Relaxed structures: ZrTa5C6

One point defect at a time was put into ZrTa5C6: C vacancy (site 3 of 3); Ta vacancy (site 1 of 3); Ta vacancy (site 2 of 3). The perfect cell has 36 atoms. Its lattice was held, and the atoms relaxed.

A neutral C vacancy (site 3 of 3) in ZrTa5C6 (P-3m1), 36-atom cell, relaxed in r2SCAN (VASP):
{"group": "P31m", "cell": {"a": 5.517, "c": 15.605}, "sites": [["C", "1a", 0, 0, 0.0905], ["C", "2b", "1/3", "2/3", 0.0906], ["C", "2b", "1/3", "2/3", 0.5823], ["C", "3c", 0, 0.3314, 0.2545], ["C", "3c", 0, 0.3322, 0.7451], ["C", "3c", 0, 0.6681, 0.9086], ["C", "3c", 0, 0.6692, 0.4193], ["Ta", "1a", 0, 0, 0.3401], ["Ta", "1a", 0, 0, 0.8252], ["Ta", "2b", "1/3", "2/3", 0.3344], ["Ta", "2b", "1/3", "2/3", 0.8292], ["Ta", "3c", 0, 0.3549, 0.498], ["Ta", "3c", 0, 0.6476, 0.6665], ["Ta", "3c", 0, 0.6683, 0.1705], ["Zr", "3c", 0, 0.3326, 0.0005]]}

A neutral C vacancy (site 3 of 3) in ZrTa5C6 (P-3m1), 36-atom cell, relaxed in PBE (VASP):
{"group": "P31m", "cell": {"a": 5.528, "c": 15.636}, "sites": [["C", "1a", 0, 0, 0.0903], ["C", "2b", "1/3", "2/3", 0.0903], ["C", "2b", "1/3", "2/3", 0.5823], ["C", "3c", 0, 0.3314, 0.2543], ["C", "3c", 0, 0.3318, 0.7452], ["C", "3c", 0, 0.6682, 0.909], ["C", "3c", 0, 0.6692, 0.4192], ["Ta", "1a", 0, 0, 0.3395], ["Ta", "1a", 0, 0, 0.8256], ["Ta", "2b", "1/3", "2/3", 0.3346], ["Ta", "2b", "1/3", "2/3", 0.8294], ["Ta", "3c", 0, 0.3542, 0.4979], ["Ta", "3c", 0, 0.6476, 0.6667], ["Ta", "3c", 0, 0.6679, 0.1703], ["Zr", "3c", 0, 0.3327, 0.0005]]}

A neutral Ta vacancy (site 1 of 3) in ZrTa5C6 (P-3m1), 36-atom cell, relaxed in r2SCAN (VASP):
{"group": "P31m", "cell": {"a": 5.517, "c": 15.605}, "sites": [["C", "1a", 0, 0, 0.4179], ["C", "1a", 0, 0, 0.9098], ["C", "2b", "1/3", "2/3", 0.4175], ["C", "2b", "1/3", "2/3", 0.9097], ["C", "3c", 0, 0.3337, 0.5818], ["C", "3c", 0, 0.3505, 0.089], ["C", "3c", 0, 0.6579, 0.2563], ["C", "3c", 0, 0.6671, 0.7467], ["Ta", "1a", 0, 0, 0.6653], ["Ta", "2b", "1/3", "2/3", 0.169], ["Ta", "2b", "1/3", "2/3", 0.664], ["Ta", "3c", 0, 0.3218, 0.332], ["Ta", "3c", 0, 0.3349, 0.8297], ["Ta", "3c", 0, 0.6693, 0.4995], ["Zr", "3c", 0, 0.6728, 0.0035]]}

A neutral Ta vacancy (site 1 of 3) in ZrTa5C6 (P-3m1), 36-atom cell, relaxed in PBE (VASP):
{"group": "P31m", "cell": {"a": 5.528, "c": 15.636}, "sites": [["C", "1a", 0, 0, 0.4177], ["C", "1a", 0, 0, 0.9103], ["C", "2b", "1/3", "2/3", 0.4171], ["C", "2b", "1/3", "2/3", 0.9102], ["C", "3c", 0, 0.3337, 0.5818], ["C", "3c", 0, 0.3484, 0.0891], ["C", "3c", 0, 0.6597, 0.2557], ["C", "3c", 0, 0.667, 0.7469], ["Ta", "1a", 0, 0, 0.6651], ["Ta", "2b", "1/3", "2/3", 0.1691], ["Ta", "2b", "1/3", "2/3", 0.6642], ["Ta", "3c", 0, 0.3225, 0.332], ["Ta", "3c", 0, 0.3347, 0.8299], ["Ta", "3c", 0, 0.6686, 0.4994], ["Zr", "3c", 0, 0.6724, 0.0034]]}

A neutral Ta vacancy (site 2 of 3) in ZrTa5C6 (P-3m1), 36-atom cell, relaxed in r2SCAN (VASP):
{"group": "P31m", "cell": {"a": 5.517, "c": 15.605}, "sites": [["C", "1a", 0, 0, 0.4183], ["C", "1a", 0, 0, 0.909], ["C", "2b", "1/3", "2/3", 0.4183], ["C", "2b", "1/3", "2/3", 0.9086], ["C", "3c", 0, 0.3322, 0.0903], ["C", "3c", 0, 0.3409, 0.5806], ["C", "3c", 0, 0.6594, 0.7477], ["C", "3c", 0, 0.6661, 0.2543], ["Ta", "1a", 0, 0, 0.1698], ["Ta", "2b", "1/3", "2/3", 0.1717], ["Ta", "2b", "1/3", "2/3", 0.6642], ["Ta", "3c", 0, 0.3243, 0.8253], ["Ta", "3c", 0, 0.3291, 0.3364], ["Ta", "3c", 0, 0.6806, 0.5042], ["Zr", "3c", 0, 0.6657, 0.9987]]}

A neutral Ta vacancy (site 2 of 3) in ZrTa5C6 (P-3m1), 36-atom cell, relaxed in PBE (VASP):
{"group": "P31m", "cell": {"a": 5.528, "c": 15.636}, "sites": [["C", "1a", 0, 0, 0.4184], ["C", "1a", 0, 0, 0.9092], ["C", "2b", "1/3", "2/3", 0.4187], ["C", "2b", "1/3", "2/3", 0.9086], ["C", "3c", 0, 0.3324, 0.09], ["C", "3c", 0, 0.3392, 0.5811], ["C", "3c", 0, 0.661, 0.7474], ["C", "3c", 0, 0.666, 0.2541], ["Ta", "1a", 0, 0, 0.1701], ["Ta", "2b", "1/3", "2/3", 0.1714], ["Ta", "2b", "1/3", "2/3", 0.6644], ["Ta", "3c", 0, 0.3248, 0.8256], ["Ta", "3c", 0, 0.33, 0.3363], ["Ta", "3c", 0, 0.6795, 0.504], ["Zr", "3c", 0, 0.6658, 0.9987]]}
